Relaxed structures: AgIn

In AgIn, every Ag atom was replaced by Cu or Pd. Each began in the structure of AgIn, and the atoms and the lattice relaxed within its symmetry.

AgIn (P-6m2), relaxed in r2SCAN (VASP):
{"group": "P-6m2", "cell": {"a": 3.2, "c": 4.638}, "sites": [["Ag", "1a", 0, 0, 0], ["In", "1d", "1/3", "2/3", 0.5]]}

AgIn (P-6m2), relaxed in PBEsol (GPAW):
{"group": "P-6m2", "cell": {"a": 3.161, "c": 4.576}, "sites": [["Ag", "1a", 0, 0, 0], ["In", "1d", "1/3", "2/3", 0.5]]}

CuIn (P-6m2), unstable to distortion according to a learned potential, relaxed in r2SCAN (VASP):
{"group": "P-6m2", "cell": {"a": 3.13, "c": 4.144}, "sites": [["Cu", "1a", 0, 0, 0], ["In", "1d", "1/3", "2/3", 0.5]]}

CuIn (P-6m2), unstable to distortion according to a learned potential, relaxed in PBE (Quantum ESPRESSO):
{"group": "P-6m2", "cell": {"a": 3.173, "c": 4.169}, "sites": [["Cu", "1a", 0, 0, 0], ["In", "1d", "1/3", "2/3", 0.5]]}

CuIn (P-6m2), unstable to distortion according to a learned potential, relaxed in PBEsol (GPAW):
{"group": "P-6m2", "cell": {"a": 3.094, "c": 4.128}, "sites": [["Cu", "1a", 0, 0, 0], ["In", "1d", "1/3", "2/3", 0.5]]}

CuIn (P-6m2), unstable to distortion according to a learned potential, relaxed in LAK (VASP):
{"group": "P-6m2", "cell": {"a": 3.175, "c": 4.311}, "sites": [["Cu", "1a", 0, 0, 0], ["In", "1d", "1/3", "2/3", 0.5]]}

PdIn (P-6m2), relaxed in r2SCAN (VASP):
{"group": "P-6m2", "cell": {"a": 3.173, "c": 4.197}, "sites": [["In", "1d", "1/3", "2/3", 0.5], ["Pd", "1a", 0, 0, 0]]}

PdIn (P-6m2), relaxed in PBE (Quantum ESPRESSO):
{"group": "P-6m2", "cell": {"a": 3.224, "c": 4.186}, "sites": [["In", "1d", "1/3", "2/3", 0.5], ["Pd", "1a", 0, 0, 0]]}

PdIn (P-6m2), relaxed in PBEsol (GPAW):
{"group": "P-6m2", "cell": {"a": 3.129, "c": 4.188}, "sites": [["In", "1d", "1/3", "2/3", 0.5], ["Pd", "1a", 0, 0, 0]]}

PdIn (P-6m2), relaxed in LAK (VASP):
{"group": "P-6m2", "cell": {"a": 3.252, "c": 4.311}, "sites": [["In", "1d", "1/3", "2/3", 0.5], ["Pd", "1a", 0, 0, 0]]}

CuIn (P-6m2), held on the lattice of AgIn, relaxed in r2SCAN (VASP):
{"group": "P-6m2", "cell": {"a": 3.2, "c": 4.638}, "sites": [["Cu", "1a", 0, 0, 0], ["In", "1d", "1/3", "2/3", 0.5]]}

CuIn (P-6m2), held on the lattice of AgIn, relaxed in PBE (Quantum ESPRESSO):
{"group": "P-6m2", "cell": {"a": 3.245, "c": 4.677}, "sites": [["Cu", "1a", 0, 0, 0], ["In", "1d", "1/3", "2/3", 0.5]]}

CuIn (P-6m2), held on the lattice of AgIn, relaxed in PBEsol (GPAW):
{"group": "P-6m2", "cell": {"a": 3.161, "c": 4.575}, "sites": [["Cu", "1a", 0, 0, 0], ["In", "1d", "1/3", "2/3", 0.5]]}

CuIn (P-6m2), held on the lattice of AgIn, relaxed in LAK (VASP):
{"group": "P-6m2", "cell": {"a": 3.295, "c": 4.844}, "sites": [["Cu", "1a", 0, 0, 0], ["In", "1d", "1/3", "2/3", 0.5]]}
